Monoclinic Ti4HfRuC2N4 from first principles

This crystal was derived from Ti2HfCN2 (Imm2; itself made from TiN by substitution) by replacing 50% of the Hf by Ru in an ordered pattern.

How was it computed?
We optimised the atoms and lattice with plane-wave r2SCAN in our DFT code, keeping the symmetry. For comparison we relaxed it with PBEsol (VASP) and the machine-learned potential MACE-MPA-0.

Computing times, on virtual CPUs of a shared Intel Xeon (Granite Rapids) server
Method | k-points | One run
r2SCAN (our DFT code) | 6×7×7 | 3.1 min on 2 CPUs
r2SCAN (VASP) | 6×7×7 | not given
PBEsol (VASP) | 6×7×7 | not given
r2SCAN+SOC (our DFT code) | 6×7×7 | 14 min on 2 CPUs
MACE-MPA-0 | n/a | under 1 s on 1 CPU
One run is the wall time to compute the 12-atom cell from scratch, at fixed geometry with those k-points, plus any analysis of its bands, orbitals and charges, which differs between methods.

The density of states is a broadened average over interpolated bands, and can be 20% or more from the value at the Fermi level itself. The orbitals' densities at the program's own Fermi level add up to more than the r2SCAN density of states. Two such values in three are over 10% too low, and some by half. The formation energy's elemental references include diamond-cubic C.

Where are the atoms?
The crystal is monoclinic (C2). Its primitive cell in extended XYZ format, in Å:
12
Lattice="-3.0326 -4.3016 0 -3.0668 4.3259 0 1.5334 -2.163 -4.6226" pbc="T T T"
C 0.02 -2.149 -3.012
C -3.053 -2.152 -3.012
N -1.546 0.003 -4.618
N -1.486 -4.305 -4.618
N -1.518 0.012 -1.599
N -4.581 0.012 -1.599
Ti -1.533 2.163 -1.593
Ti -1.516 -2.151 -1.605
Ti -3.05 0.012 -3.155
Ti 0 0 -3.017
Ru -1.533 2.163 -4.492
Hf -3.05 0.012 -0.04

What does the calculation predict?
Property | Method and value
Formation energy (eV/atom) | r2SCAN gives −1.285, PBEsol gives −1.255, MACE-MPA-0 gives −1.188
Volume per atom (Å³) | r2SCAN gives 10.14, PBEsol gives 9.91, MACE-MPA-0 gives 9.98
Bulk modulus (GPa) | MACE-MPA-0 gives 228
Density of states within 0.4 eV of E_F (states/eV per atom) | r2SCAN gives 0.51, PBEsol gives 0.51

It has no band gap in r2SCAN, and the states at the Fermi level are mainly Ti d.

What is known of its stability?
At 0 K, MACE-MPA-0 finds no imaginary vibration at the zone centre. Its r2SCAN energy of mixing from Ti2HfCN2 and Ti2RuCN2 in the Imm2 structure is +49 meV/atom.